Relaxed structures: C2H4N4

Hydrostatic pressure was applied to C2H4N4. The atoms and the lattice relaxed at each pressure.

C2H4N4 (P21/c), relaxed in r2SCAN+D3(BJ) (our DFT code) (doubtful):
{"group": "P2_1/c", "cell": {"a": 3.66, "b": 12.145, "c": 9.141, "beta": 90.8}, "sites": [["C", "4e", 0.4849, 0.6371, 0.9999], ["C", "4e", 0.4851, 0.627, 0.2502], ["H", "4e", 0.1488, 0.6851, 0.6302], ["H", "4e", 0.1589, 0.1089, 0.9639], ["H", "4e", 0.161, 0.1114, 0.7773], ["H", "4e", 0.1758, 0.5471, 0.6333], ["N", "4e", 0.0008, 0.6132, 0.63], ["N", "4e", 0.3871, 0.6722, 0.1279], ["N", "4e", 0.4477, 0.0935, 0.1324], ["N", "4e", 0.4483, 0.1146, 0.6207]]}

C2H4N4 (P21/c), relaxed in rVV10 (our DFT code):
{"group": "P2_1/c", "cell": {"a": 3.687, "b": 12.179, "c": 9.21, "beta": 90.68}, "sites": [["C", "4e", 0.4845, 0.6368, 0.9997], ["C", "4e", 0.4893, 0.6268, 0.2502], ["H", "4e", 0.1509, 0.6871, 0.6306], ["H", "4e", 0.1563, 0.1104, 0.9644], ["H", "4e", 0.1605, 0.1124, 0.7774], ["H", "4e", 0.1776, 0.5478, 0.6331], ["N", "4e", 0.0026, 0.6145, 0.63], ["N", "4e", 0.3862, 0.6715, 0.128], ["N", "4e", 0.439, 0.0938, 0.1325], ["N", "4e", 0.4493, 0.1147, 0.6214]]}

C2H4N4 (P21/c), relaxed in r2SCAN+rVV10 (VASP):
{"group": "P2_1/c", "cell": {"a": 3.596, "b": 12.024, "c": 9.168, "beta": 91.21}, "sites": [["C", "4e", 0.4747, 0.6269, 0.2496], ["C", "4e", 0.4821, 0.6362, 0.9993], ["H", "4e", 0.1469, 0.6853, 0.6286], ["H", "4e", 0.1643, 0.1104, 0.7774], ["H", "4e", 0.1696, 0.1078, 0.9643], ["H", "4e", 0.1757, 0.5455, 0.6321], ["N", "4e", 0.0034, 0.1122, 0.8707], ["N", "4e", 0.3792, 0.6715, 0.1263], ["N", "4e", 0.4467, 0.1136, 0.6211], ["N", "4e", 0.4617, 0.0941, 0.1316]]}

C2H4N4 (P21/c), relaxed in HSE06+D3(BJ) (our DFT code):
{"group": "P2_1/c", "cell": {"a": 3.763, "b": 12.259, "c": 9.085, "beta": 91.19}, "sites": [["C", "4e", 0.4952, 0.6395, 0.001], ["C", "4e", 0.4997, 0.1274, 0.2494], ["H", "4e", 0.1474, 0.1109, 0.9627], ["H", "4e", 0.1506, 0.6872, 0.6327], ["H", "4e", 0.1526, 0.1146, 0.7754], ["H", "4e", 0.1762, 0.5504, 0.6372], ["N", "4e", 0.0066, 0.6159, 0.6324], ["N", "4e", 0.3937, 0.6729, 0.1293], ["N", "4e", 0.4206, 0.0925, 0.1341], ["N", "4e", 0.4313, 0.1174, 0.6187]]}

C2H4N4 (P21/c), relaxed in LDA (SIESTA):
{"group": "P2_1/c", "cell": {"a": 3.442, "b": 11.571, "c": 9.18, "beta": 90.12}, "sites": [["C", "4e", 0.4673, 0.6313, 0.9955], ["C", "4e", 0.4744, 0.6226, 0.2482], ["H", "4e", 0.143, 0.6946, 0.6253], ["H", "4e", 0.1828, 0.544, 0.6269], ["H", "4e", 0.1839, 0.1095, 0.9724], ["H", "4e", 0.1892, 0.1112, 0.7787], ["N", "4e", 0.0122, 0.1151, 0.8754], ["N", "4e", 0.355, 0.6662, 0.1249], ["N", "4e", 0.4437, 0.0909, 0.1314], ["N", "4e", 0.4593, 0.1095, 0.6284]]}

C2H4N4 (P21/c), at 0.5 GPa, relaxed in r2SCAN+D3(BJ) (our DFT code):
{"group": "P2_1/c", "cell": {"a": 3.59, "b": 12.015, "c": 9.151, "beta": 90.86}, "sites": [["C", "4e", 0.4731, 0.6363, 0], ["C", "4e", 0.4734, 0.6272, 0.2503], ["H", "4e", 0.1423, 0.6846, 0.6303], ["H", "4e", 0.1705, 0.5451, 0.6336], ["H", "4e", 0.1713, 0.1099, 0.7767], ["H", "4e", 0.1714, 0.1074, 0.9633], ["N", "4e", 0.0079, 0.1118, 0.8696], ["N", "4e", 0.3731, 0.6719, 0.1276], ["N", "4e", 0.4589, 0.0944, 0.1319], ["N", "4e", 0.459, 0.1134, 0.6204]]}

C2H4N4 (P21/c), at 0.5 GPa, relaxed in rVV10 (our DFT code):
{"group": "P2_1/c", "cell": {"a": 3.617, "b": 12.063, "c": 9.218, "beta": 90.53}, "sites": [["C", "4e", 0.4749, 0.6357, 0.9997], ["C", "4e", 0.4803, 0.6268, 0.2503], ["H", "4e", 0.1471, 0.687, 0.6303], ["H", "4e", 0.1649, 0.1096, 0.9644], ["H", "4e", 0.1685, 0.1113, 0.7774], ["H", "4e", 0.1756, 0.5464, 0.6325], ["N", "4e", 0.0031, 0.1136, 0.8702], ["N", "4e", 0.3746, 0.6708, 0.1279], ["N", "4e", 0.4474, 0.0945, 0.132], ["N", "4e", 0.4584, 0.1134, 0.6213]]}

C2H4N4 (P21/c), at 0.5 GPa, relaxed in HSE06+D3(BJ) (our DFT code):
{"group": "P2_1/c", "cell": {"a": 3.68, "b": 12.115, "c": 9.095, "beta": 90.86}, "sites": [["C", "4e", 0.4786, 0.6382, 0.0012], ["C", "4e", 0.4867, 0.6274, 0.251], ["H", "4e", 0.1413, 0.6869, 0.6327], ["H", "4e", 0.1606, 0.1094, 0.9627], ["H", "4e", 0.167, 0.1126, 0.7754], ["H", "4e", 0.1704, 0.5485, 0.6367], ["N", "4e", 0.0042, 0.1144, 0.8677], ["N", "4e", 0.3769, 0.6724, 0.1296], ["N", "4e", 0.4332, 0.0931, 0.1335], ["N", "4e", 0.4489, 0.1155, 0.6186]]}

C2H4N4 (P21/c), at 1 GPa, relaxed in r2SCAN+D3(BJ) (our DFT code):
{"group": "P2_1/c", "cell": {"a": 3.535, "b": 11.909, "c": 9.154, "beta": 90.49}, "sites": [["C", "4e", 0.464, 0.6352, 0.9998], ["C", "4e", 0.4681, 0.6273, 0.2502], ["H", "4e", 0.1401, 0.6849, 0.6301], ["H", "4e", 0.1688, 0.544, 0.6329], ["H", "4e", 0.1763, 0.1073, 0.9638], ["H", "4e", 0.179, 0.1093, 0.777], ["N", "4e", 0.0121, 0.1113, 0.87], ["N", "4e", 0.363, 0.671, 0.1276], ["N", "4e", 0.4615, 0.0955, 0.1317], ["N", "4e", 0.469, 0.1122, 0.6209]]}

C2H4N4 (P21/c), at 1 GPa, relaxed in rVV10 (our DFT code):
{"group": "P2_1/c", "cell": {"a": 3.558, "b": 11.964, "c": 9.225, "beta": 90.43}, "sites": [["C", "4e", 0.4667, 0.6347, 0.9996], ["C", "4e", 0.4728, 0.6267, 0.2502], ["H", "4e", 0.144, 0.6872, 0.63], ["H", "4e", 0.172, 0.109, 0.9645], ["H", "4e", 0.1738, 0.5452, 0.632], ["H", "4e", 0.1753, 0.1105, 0.7774], ["N", "4e", 0.0078, 0.1129, 0.8705], ["N", "4e", 0.3637, 0.67, 0.1276], ["N", "4e", 0.4537, 0.0953, 0.1318], ["N", "4e", 0.4657, 0.1124, 0.6215]]}

C2H4N4 (P21/c), at 1 GPa, relaxed in HSE06+D3(BJ) (our DFT code):
{"group": "P2_1/c", "cell": {"a": 3.612, "b": 11.999, "c": 9.102, "beta": 90.6}, "sites": [["C", "4e", 0.4683, 0.6369, 0.0008], ["C", "4e", 0.4781, 0.6274, 0.2507], ["H", "4e", 0.1372, 0.6868, 0.6321], ["H", "4e", 0.1682, 0.1086, 0.9634], ["H", "4e", 0.1683, 0.547, 0.6355], ["H", "4e", 0.1757, 0.1112, 0.7761], ["N", "4e", 0.0099, 0.1134, 0.8685], ["N", "4e", 0.3653, 0.6717, 0.1291], ["N", "4e", 0.4407, 0.094, 0.1334], ["N", "4e", 0.4593, 0.1139, 0.6192]]}

C2H4N4 (P21/c), at 1.5 GPa, relaxed in r2SCAN+D3(BJ) (our DFT code) (doubtful):
{"group": "P2_1/c", "cell": {"a": 3.488, "b": 11.812, "c": 9.157, "beta": 90.08}, "sites": [["C", "4e", 0.4538, 0.6342, 0.9999], ["C", "4e", 0.4634, 0.6274, 0.2504], ["H", "4e", 0.1368, 0.6851, 0.6304], ["H", "4e", 0.1656, 0.5429, 0.6327], ["H", "4e", 0.1815, 0.1072, 0.9638], ["H", "4e", 0.1877, 0.1087, 0.777], ["N", "4e", 0.0172, 0.1109, 0.87], ["N", "4e", 0.3528, 0.6702, 0.1279], ["N", "4e", 0.4625, 0.0966, 0.1315], ["N", "4e", 0.4808, 0.1112, 0.6212]]}

C2H4N4 (P21/c), at 1.5 GPa, relaxed in rVV10 (our DFT code):
{"group": "P2_1/c", "cell": {"a": 3.508, "b": 11.869, "c": 9.229, "beta": 90.28}, "sites": [["C", "4e", 0.4566, 0.6339, 0.9995], ["C", "4e", 0.4654, 0.6267, 0.2501], ["H", "4e", 0.1402, 0.6872, 0.6301], ["H", "4e", 0.171, 0.5441, 0.632], ["H", "4e", 0.1788, 0.1085, 0.9645], ["H", "4e", 0.1829, 0.1098, 0.7772], ["N", "4e", 0.0131, 0.1123, 0.8705], ["N", "4e", 0.3508, 0.6688, 0.1275], ["N", "4e", 0.4579, 0.0963, 0.1317], ["N", "4e", 0.4749, 0.1118, 0.6216]]}

C2H4N4 (P21/c), at 1.5 GPa, relaxed in r2SCAN+rVV10 (VASP):
{"group": "P2_1/c", "cell": {"a": 3.443, "b": 11.727, "c": 9.178, "beta": 90.07}, "sites": [["C", "4e", 0.4478, 0.1332, 0.5004], ["C", "4e", 0.4585, 0.1272, 0.2497], ["H", "4e", 0.1356, 0.1858, 0.8701], ["H", "4e", 0.1652, 0.0421, 0.8681], ["H", "4e", 0.1867, 0.6072, 0.5357], ["H", "4e", 0.1929, 0.6084, 0.7229], ["N", "4e", 0.0203, 0.6108, 0.6295], ["N", "4e", 0.3437, 0.1687, 0.3724], ["N", "4e", 0.4651, 0.5976, 0.3691], ["N", "4e", 0.4855, 0.6103, 0.8781]]}

C2H4N4 (P21/c), at 1.5 GPa, relaxed in HSE06+D3(BJ) (our DFT code):
{"group": "P2_1/c", "cell": {"a": 3.555, "b": 11.905, "c": 9.104, "beta": 90.41}, "sites": [["C", "4e", 0.4592, 0.636, 0.0008], ["C", "4e", 0.4704, 0.6274, 0.2508], ["H", "4e", 0.1337, 0.6869, 0.6319], ["H", "4e", 0.1666, 0.5459, 0.6351], ["H", "4e", 0.175, 0.1079, 0.9635], ["H", "4e", 0.183, 0.1103, 0.7761], ["N", "4e", 0.0147, 0.1127, 0.8688], ["N", "4e", 0.3547, 0.6711, 0.1291], ["N", "4e", 0.4467, 0.0947, 0.1331], ["N", "4e", 0.4683, 0.1128, 0.6193]]}
